InSbTeO6 (P312)

InSbTeO6 was modelled from TlSbTeO6 (P312) by replacing Tl by In.

We optimised the atoms and lattice with plane-wave HSE06 in our DFT code, keeping the symmetry. We then ran MN15-L (VASP) on the result. For comparison we relaxed it with r2SCAN (our DFT code) and the machine-learned potential MACE-MPA-0.

Computing times, on virtual CPUs of a shared Intel Xeon server
Method | k-points | One run
HSE06 (our DFT code) | 5×5×4 | 2.8 min on 2 CPUs
r2SCAN (our DFT code) | 5×5×4 | 2.3 min on 1 CPU
MN15-L (VASP) | 5×5×4 | not given
MS2 (GPAW) | 5×5×4 | not given
r2SCAN0 (VASP) | 3×3×3 | not given
MACE-MPA-0 | n/a | under 1 s on 1 CPU
One run is the wall time to compute the 9-atom cell from scratch, at fixed geometry with those k-points, plus any analysis of its bands, orbitals and charges, which differs between methods. Semilocal runs correct the energies, forces and stresses of r2SCAN0 (VASP) for a coarse k-mesh, and a single run's time leaves them out.

Spin-orbit coupling is left out of the properties listed below, though the crystal holds Sb and Te. MN15-L is a nonseparable meta-GGA of the Minnesota family, fitted mostly to molecules. MN15-L typically makes a semiconductor's gap 0.5 eV too narrow.

The crystal is trigonal (P312). Its primitive cell in extended XYZ format, in Å:
9
Lattice="2.6243 -4.5453 0 2.6243 4.5453 0 0 0 6.3142" pbc="T T T"
O 1.04 -1.723 4.247
O 3.596 -2.784 4.247
O 3.237 -0.039 4.247
O 4.209 -1.723 2.067
O 1.652 -2.784 2.067
O 2.012 -0.039 2.067
Sb 2.624 1.515 3.157
Te 2.624 -1.515 3.157
In 0 0 0

In has 6 O at 2.89 Å; Sb has 6 O at 1.99 Å; Te has 6 O at 1.93 Å.

Property | Method and value
Band gap (eV) | HSE06 gives 2.12, r2SCAN gives 1.03, MN15-L gives 1.60
Formation energy (eV/atom) | HSE06 gives −1.055, r2SCAN gives −1.176, MACE-MPA-0 gives −1.292
Volume per atom (Å³) | HSE06 gives 16.74, r2SCAN gives 16.37, MACE-MPA-0 gives 16.58
Bulk modulus (GPa) | MACE-MPA-0 gives 69
Harmonic-mean electron mass (m_e) | r2SCAN gives 0.294
Harmonic-mean hole mass (m_e) | r2SCAN gives 0.78

In HSE06 the gap is indirect. In our DFT code, PBEsol gives a band gap of 0.33 eV (while in VASP it gives 0.17 eV). LDA in our DFT code disagrees on the band gap, giving 0.00 eV. PBEsol in the program VASP disagrees on the band gap, giving 0.17 eV.

At 0 K, HSE06 finds no imaginary vibration at the zone centre.